SrZnPt2Sn (I-4m2)

SrZnPt2Sn was modelled from SrMgPt2Sn (I-4m2) by replacing Mg by Zn.

Method
We optimised the atoms and lattice with plane-wave r2SCAN in our DFT code, keeping the symmetry. For comparison we relaxed it with PBEsol (our DFT code).

Computing times, on virtual CPUs of a shared AMD EPYC server
Method | k-points | One run
r2SCAN (our DFT code) | 8×8×8 | 62 s on 1 CPU
PBEsol (our DFT code) | 8×8×8 | 40 s on 1 CPU
SCAN (VASP) | 8×8×8 | not given
HSE06 (our DFT code) | 7×7×7 | 77 s on 4 CPUs
One run is the wall time to compute the 5-atom cell from scratch, at fixed geometry with those k-points, plus any analysis of its bands, orbitals and charges, which differs between methods.

The plasma energy is the unscreened one, from the bands' slopes on the Fermi surface, which was sampled on a fine grid of its own, and not on the k-mesh. It is not the plasmon's energy, which is shifted by transitions between bands. Among metals that have been measured, Drude fits to optical data mostly come within 10% of such values for simple and noble metals. They are up to about 40% lower for transition metals and their compounds, and lower still for strongly correlated ones. The mean over directions is a root mean square. Spin-orbit coupling can matter with Pt: in tests on metals with 5d elements, it lowered the plasma energy by 5% typically and 17% at most. The resistivity is only the part that phonons cause in a perfect, ordered crystal, by the Boltzmann equation with harmonic phonons and no thermal expansion. In tests, half of 74 compounds measured 1.1 to 2 times r2SCAN's value, or 1.2 to 2.1 times PBEsol's, in part from their defects. A quarter measured more, carbides often several times as much, and a few about a third less than was computed. Spin-orbit coupling is left out, and can matter with Pt: in tests with Ta, W, Re, Ir and Pt, leaving it out put the resistivity 4 to 36% low. The mean over directions is the inverse of the mean conductivity, and is near a polycrystal's value.

Structure
data_SrZnPt2Sn
_symmetry_space_group_name_H-M 'I-4m2'
_symmetry_Int_Tables_number 119
_cell_length_a 4.334
_cell_length_b 4.334
_cell_length_c 11.434
_cell_angle_alpha 90
_cell_angle_beta 90
_cell_angle_gamma 90
loop_
_atom_site_label
_atom_site_fract_x
_atom_site_fract_y
_atom_site_fract_z
Zn1 0 0.5 0.25
Sr1 0 0 0
Sn1 0.5 0 0.25
Pt1 0 0 0.3834

Properties
Property | r2SCAN | PBEsol
Formation energy (eV/atom) | −0.772 | −0.686
Volume per atom (Å³) | 21.47 | 21.04
Resistivity from phonons at 300 K (mean over directions), in μΩ cm | 15.5 | 14.5
Drude plasma energy (mean over directions), in eV | 5.69 | 5.63

It has no band gap in r2SCAN. It has none in HSE06 either. GAM in the program VASP disagrees on the formation energy, giving −0.433 eV/atom.

Stability
At 0 K, r2SCAN finds no imaginary vibration in a supercell of 135 atoms.